Relaxed structures: Cd3SSe2

In Cd3SSe2, one S atom in 4 (site 2 of 2) was replaced by P or As. All runs used one cell of 24 atoms, in which the atoms and the lattice relaxed.

Cd3SSe2 (R3), relaxed in r2SCAN (VASP):
{"group": "R3", "cell": {"a": 7.418, "c": 20.946}, "sites": [["Cd", "3a", 0, 0, 0.1669], ["Cd", "3a", 0, 0, 0.5015], ["Cd", "3a", 0, 0, 0.8386], ["Cd", "9b", 0.0024, 0.3448, 0.3309], ["S", "3a", 0, 0, 0.6241], ["S", "3a", 0, 0, 0.9604], ["Se", "3a", 0, 0, 0.2932], ["Se", "9b", 0.0031, 0.3361, 0.4581]]}

Cd3SSe2 (R3), relaxed in PBEsol (VASP):
{"group": "R3", "cell": {"a": 7.356, "c": 20.784}, "sites": [["Cd", "3a", 0, 0, 0.167], ["Cd", "3a", 0, 0, 0.5015], ["Cd", "3a", 0, 0, 0.8388], ["Cd", "9b", 0.0025, 0.3452, 0.3309], ["S", "3a", 0, 0, 0.624], ["S", "3a", 0, 0, 0.9605], ["Se", "3a", 0, 0, 0.2933], ["Se", "9b", 0.0032, 0.3363, 0.458]]}

Cd3SSe2 (R3), relaxed in PBE (SIESTA):
{"group": "R3", "cell": {"a": 7.5, "c": 21.183}, "sites": [["Cd", "3a", 0, 0, 0.1671], ["Cd", "3a", 0, 0, 0.5015], ["Cd", "3a", 0, 0, 0.8389], ["Cd", "9b", 0.0025, 0.3457, 0.3308], ["S", "3a", 0, 0, 0.6239], ["S", "3a", 0, 0, 0.9604], ["Se", "3a", 0, 0, 0.2934], ["Se", "9b", 0.0031, 0.3363, 0.458]]}

P substituting for S (site 2 of 2) in Cd3SSe2 (R3), 1 in 4, relaxed in r2SCAN (VASP):
24
Lattice="-3.6936 6.3974 0 3.6936 6.3974 0 3.6936 2.1325 -14.0779" pbc="T T T"
Se 2.459 4.265 -11.449
Se 2.464 8.533 -11.449
Se 2.464 12.792 -11.449
Cd 3.694 6.397 -10.5
Cd 0 8.53 -10.514
Cd 3.694 10.662 -10.473
S 3.694 6.397 -7.942
Se 0 8.53 -7.877
S 3.694 10.662 -7.917
Cd 2.425 4.344 -7.087
Cd 2.549 8.523 -7.087
Cd 2.413 12.723 -7.087
Se 2.47 4.285 -4.43
Se -1.252 6.394 -4.43
Se 2.476 8.513 -4.43
Cd 0 4.265 -3.488
Cd 3.694 6.397 -3.399
Cd 0 8.53 -3.422
P 0 8.53 -0.925
Se 0 4.265 -0.839
S 3.694 6.397 -0.842
Cd -1.239 6.519 -0.05
Cd 2.361 8.463 -0.05
Cd -1.122 10.608 -0.05

P substituting for S (site 2 of 2) in Cd3SSe2 (R3), 1 in 4, relaxed in PBEsol (VASP):
24
Lattice="-3.6613 6.3415 0 3.6613 6.3415 0 3.6613 2.1138 -13.969" pbc="T T T"
Se 2.437 4.227 -11.365
Se 2.442 8.459 -11.365
Se 2.443 12.68 -11.365
Cd 3.661 6.341 -10.418
Cd 0 8.455 -10.429
Cd 3.661 10.569 -10.389
S 3.661 6.341 -7.883
S 3.661 10.569 -7.855
Se 0 8.455 -7.812
Cd 2.403 4.309 -7.032
Cd 2.53 8.448 -7.032
Cd 2.39 12.609 -7.032
Se 2.45 4.247 -4.397
Se -1.242 6.339 -4.397
Se 2.453 8.438 -4.397
Cd 0 4.228 -3.456
Cd 3.661 6.341 -3.365
Cd 0 8.455 -3.397
P 0 8.455 -0.919
Se 0 4.228 -0.83
S 3.661 6.341 -0.833
Cd -1.23 6.462 -0.053
Cd 2.341 8.387 -0.053
Cd -1.112 10.517 -0.053

P substituting for S (site 2 of 2) in Cd3SSe2 (R3), 1 in 4, relaxed in PBE (SIESTA):
24
Lattice="-3.7367 6.4722 0 3.7367 6.4722 0 3.7367 2.1574 -14.2218" pbc="T T T"
Se 2.486 4.314 -11.566
Se 2.493 8.635 -11.566
Se 2.495 12.94 -11.566
Cd 3.737 6.472 -10.611
Cd 0 8.63 -10.619
Cd 3.737 10.787 -10.573
S 3.737 6.472 -8.025
S 3.737 10.787 -7.992
Se 0 8.63 -7.948
Cd 2.451 4.4 -7.163
Cd 2.585 8.621 -7.163
Cd 2.437 12.867 -7.163
Se 2.5 4.334 -4.475
Se -1.267 6.47 -4.475
Se 2.504 8.612 -4.475
Cd 0 4.315 -3.521
Cd 0 8.63 -3.457
Cd 3.737 6.472 -3.43
S 3.737 6.472 -0.851
P 0 8.63 -0.936
Se 0 4.315 -0.84
Cd -1.255 6.604 -0.058
Cd 2.382 8.556 -0.058
Cd -1.127 10.729 -0.058

As substituting for S (site 2 of 2) in Cd3SSe2 (R3), 1 in 4, relaxed in r2SCAN (VASP):
24
Lattice="-3.7045 6.4164 0 3.7045 6.4164 0 3.7045 2.1388 -14.119" pbc="T T T"
Se 2.475 4.274 -11.457
Se 2.464 8.552 -11.457
Se 2.47 12.839 -11.457
Cd 3.705 6.416 -10.517
Cd 0 8.555 -10.512
Cd 3.705 10.694 -10.517
S 3.705 6.416 -7.962
S 3.705 10.694 -7.955
Se 0 8.555 -7.877
Cd 2.425 4.362 -7.116
Cd 2.566 8.552 -7.116
Cd 2.419 12.751 -7.116
Se 2.469 4.312 -4.458
Se -1.264 6.398 -4.458
Se 2.5 8.539 -4.458
Cd 0 4.278 -3.513
Cd 0 8.555 -3.529
Cd 3.705 6.416 -3.421
Se 0 4.278 -0.853
S 3.705 6.416 -0.854
As 0 8.555 -0.946
Cd -1.272 6.484 -0.012
Cd 2.43 8.489 -0.012
Cd -1.158 10.693 -0.012

As substituting for S (site 2 of 2) in Cd3SSe2 (R3), 1 in 4, relaxed in PBEsol (VASP):
24
Lattice="-3.6731 6.362 0 3.6731 6.362 0 3.6731 2.1207 -14.0091" pbc="T T T"
Se 2.455 4.237 -11.371
Se 2.442 8.48 -11.371
Se 2.449 12.731 -11.371
Cd 3.673 6.362 -10.435
Cd 0 8.483 -10.424
Cd 3.673 10.603 -10.432
S 3.673 6.362 -7.903
S 3.673 10.603 -7.894
Se 0 8.483 -7.809
Cd 2.403 4.329 -7.063
Cd 2.548 8.479 -7.063
Cd 2.396 12.64 -7.063
Se 2.448 4.276 -4.426
Se -1.254 6.344 -4.426
Se 2.479 8.466 -4.426
Cd 0 4.241 -3.48
Cd 0 8.483 -3.506
Cd 3.673 6.362 -3.39
As 0 8.483 -0.939
Se 0 4.241 -0.845
S 3.673 6.362 -0.848
Cd -1.265 6.426 -0.011
Cd 2.413 8.415 -0.011
Cd -1.148 10.606 -0.011

As substituting for S (site 2 of 2) in Cd3SSe2 (R3), 1 in 4, relaxed in PBE (SIESTA):
24
Lattice="-3.7492 6.4937 0 3.7492 6.4937 0 3.7492 2.1646 -14.2669" pbc="T T T"
Se 2.504 4.326 -11.576
Se 2.494 8.656 -11.576
Se 2.5 12.993 -11.576
Cd 3.749 6.494 -10.627
Cd 0 8.658 -10.621
Cd 3.749 10.823 -10.618
S 3.749 6.494 -8.045
Se 0 8.658 -7.952
S 3.749 10.823 -8.032
Cd 2.452 4.42 -7.194
Cd 2.602 8.654 -7.194
Cd 2.444 12.901 -7.194
Se 2.498 4.365 -4.505
Se -1.28 6.475 -4.505
Se 2.531 8.641 -4.505
Cd 0 4.329 -3.551
Cd 0 8.658 -3.575
Cd 3.749 6.494 -3.457
As 0 8.658 -0.957
Se 0 4.329 -0.86
S 3.749 6.494 -0.865
Cd -1.294 6.561 -0.014
Cd 2.464 8.586 -0.014
Cd -1.169 10.828 -0.014
